Mg2La3LuO8 (Amm2)

The starting structure is that of MgLa2O4 (I4/mmm), with 1/4 of the La replaced by Lu in one ordered arrangement.

r2SCAN: meta-GGA DFT (VASP), gave the structure
HSE06: hybrid DFT (VASP), at the r2SCAN geometry
PBEsol: plane-wave DFT (VASP), relaxed for itself

Computing times, on virtual CPUs of a shared Intel Xeon server
Method | k-points | One run
r2SCAN (VASP) | 5×5×5 | 2.9 min on 6 CPUs
PBEsol (VASP) | 5×5×5 | 3.6 min on 2 CPUs
LAK (VASP) | 5×5×5 | 8.9 min on 2 CPUs
MGGAC (VASP) | 5×5×5 | 5.8 min on 2 CPUs
DD-RSH-CAM (VASP) | 3×3×3 | 8.2 min on 16 CPUs
HSE06 (VASP) | 3×3×3 | 5.9 min on 16 CPUs
One run is the wall time to compute the 14-atom cell from scratch, at fixed geometry with those k-points, plus any analysis of its bands, orbitals and charges, which differs between methods. One run of DD-RSH-CAM (VASP) leaves out the run for its permittivity.

A machine-learned potential finds that this structure, once disturbed, distorts and gains at least 67 meV per atom.

The crystal is orthorhombic (Amm2). Its primitive cell in POSCAR format:
Mg2La3LuO8
1.0
5.4562 0 0
0 2.7258 6.1441
0 -2.7258 6.1441
O Mg La Lu
8 2 3 1
Direct
0.7441 0.2495 0.759
0.7441 0.759 0.2495
0 0.1766 0.1766
0 0.8258 0.8258
0.2559 0.759 0.2495
0.2559 0.2495 0.759
0.5 0.6756 0.6756
0.5 0.309 0.309
0 0.0031 0.0031
0.5 0.506 0.506
0 0.3601 0.3601
0 0.638 0.638
0.5 0.8604 0.8604
0.5 0.1284 0.1284

Lu has 5 O at 2.22 to 2.43 Å; Mg has 6 O at 1.92 to 2.42 Å.

At 0 K, the machine-learned potential MACE-MPA-0 finds it unstable, with imaginary vibration at the zone centre (down to 188i cm⁻¹).

Property | r2SCAN | HSE06 | PBEsol
Band gap (eV) | 3.14 | 4.12 | 2.60
Formation energy (eV/atom) | −3.456 | n/a | −3.214
Volume per atom (Å³) | 13.05 | n/a | 12.87
Harmonic-mean electron mass (m_e) | 0.557 | n/a | 0.542
Harmonic-mean hole mass (m_e) | n/a | n/a | 1.83

In r2SCAN the gap is indirect; the valence edge is mainly O p.